Relaxed structures: PdBiSe

One point defect at a time was put into PdBiSe: Se vacancy; Se-on-Pd antisite; N interstitial. The perfect cell has 27 atoms. Its lattice was held, and the atoms relaxed.

PdBiSe (P3m1), relaxed in r2SCAN:
{"group": "P3m1", "cell": {"a": 4.023, "c": 4.94}, "sites": [["Bi", "1a", 0, 0, 0.9991], ["Pd", "1c", "2/3", "1/3", 0.704], ["Se", "1b", "1/3", "2/3", 0.4678]]}

PdBiSe (P3m1), relaxed in PBEsol:
{"group": "P3m1", "cell": {"a": 3.979, "c": 4.873}, "sites": [["Bi", "1a", 0, 0, 0.005], ["Pd", "1c", "2/3", "1/3", 0.6977], ["Se", "1b", "1/3", "2/3", 0.4682]]}

A neutral Se vacancy in PdBiSe (P3m1), 27-atom cell, relaxed in r2SCAN:
{"group": "R3m", "cell": {"a": 12.068, "c": 14.819}, "sites": [["Bi", "9b", 0.1092, 0.5546, 0.2238], ["Bi", "9b", 0.1095, 0.219, 0.885], ["Bi", "9b", 0.1105, 0.2209, 0.2233], ["Pd", "9b", 0.2211, 0.1105, 0.1247], ["Pd", "9b", 0.2219, 0.4438, 0.4543], ["Pd", "9b", 0.2222, 0.1111, 0.4581], ["Se", "3a", 0, 0, 0.046], ["Se", "3a", 0, 0, 0.3762], ["Se", "18c", 0.0011, 0.3316, 0.712]]}

A neutral Se vacancy in PdBiSe (P3m1), 27-atom cell, relaxed in PBEsol:
{"group": "R3m", "cell": {"a": 11.936, "c": 14.62}, "sites": [["Bi", "9b", 0.1077, 0.5538, 0.2256], ["Bi", "9b", 0.1094, 0.2189, 0.8873], ["Bi", "9b", 0.1107, 0.2214, 0.2254], ["Pd", "9b", 0.2201, 0.1101, 0.7848], ["Pd", "9b", 0.2213, 0.1107, 0.123], ["Pd", "9b", 0.222, 0.111, 0.4563], ["Se", "3a", 0, 0, 0.0459], ["Se", "3a", 0, 0, 0.3767], ["Se", "18c", 0.0007, 0.3322, 0.7119]]}

A neutral Se-on-Pd antisite in PdBiSe (P3m1), 27-atom cell, relaxed in r2SCAN:
{"group": "R3m", "cell": {"a": 12.068, "c": 14.819}, "sites": [["Bi", "9b", 0.2118, 0.4236, 0.4501], ["Bi", "9b", 0.2195, 0.1098, 0.4436], ["Bi", "9b", 0.2221, 0.1111, 0.1121], ["Pd", "3a", 0, 0, 0.0143], ["Pd", "3a", 0, 0, 0.3433], ["Pd", "18c", 0.0007, 0.332, 0.0117], ["Se", "3a", 0, 0, 0.7009], ["Se", "9b", 0.0975, 0.5487, 0.2576], ["Se", "9b", 0.1097, 0.2194, 0.9324], ["Se", "9b", 0.1105, 0.5552, 0.9322]]}

A neutral Se-on-Pd antisite in PdBiSe (P3m1), 27-atom cell, relaxed in PBEsol:
{"group": "R3m", "cell": {"a": 11.936, "c": 14.62}, "sites": [["Bi", "9b", 0.2124, 0.4247, 0.4526], ["Bi", "9b", 0.2196, 0.1098, 0.4446], ["Bi", "9b", 0.2219, 0.4439, 0.7806], ["Pd", "3a", 0, 0, 0.0128], ["Pd", "3a", 0, 0, 0.34], ["Pd", "18c", 0.0008, 0.334, 0.6764], ["Se", "3a", 0, 0, 0.6977], ["Se", "9b", 0.1018, 0.5509, 0.2595], ["Se", "9b", 0.1098, 0.2195, 0.9328], ["Se", "9b", 0.1098, 0.5549, 0.9312]]}

A neutral N interstitial in PdBiSe (P3m1), 27-atom cell, relaxed in r2SCAN:
{"group": "R3m", "cell": {"a": 12.068, "c": 14.819}, "sites": [["Bi", "9b", 0.2092, 0.1046, 0.4455], ["Bi", "9b", 0.2145, 0.4291, 0.7876], ["Bi", "9b", 0.2212, 0.1106, 0.7915], ["N", "3a", 0, 0, 0.3915], ["Pd", "3a", 0, 0, 0.0375], ["Pd", "3a", 0, 0, 0.2494], ["Pd", "3a", 0, 0, 0.6932], ["Pd", "18c", 0.0008, 0.3395, 0.02], ["Se", "9b", 0.0863, 0.5432, 0.9278], ["Se", "9b", 0.1091, 0.2183, 0.6094], ["Se", "9b", 0.1097, 0.2194, 0.9488]]}

A neutral N interstitial in PdBiSe (P3m1), 27-atom cell, relaxed in PBEsol:
{"group": "R3m", "cell": {"a": 11.936, "c": 14.62}, "sites": [["Bi", "9b", 0.2096, 0.1048, 0.4458], ["Bi", "9b", 0.2133, 0.4266, 0.7906], ["Bi", "9b", 0.2215, 0.1108, 0.7933], ["N", "3a", 0, 0, 0.3894], ["Pd", "3a", 0, 0, 0.039], ["Pd", "3a", 0, 0, 0.2465], ["Pd", "3a", 0, 0, 0.6916], ["Pd", "18c", 0.0003, 0.3385, 0.018], ["Se", "9b", 0.0858, 0.5429, 0.9276], ["Se", "9b", 0.1084, 0.2168, 0.9501], ["Se", "9b", 0.1089, 0.2178, 0.6087]]}
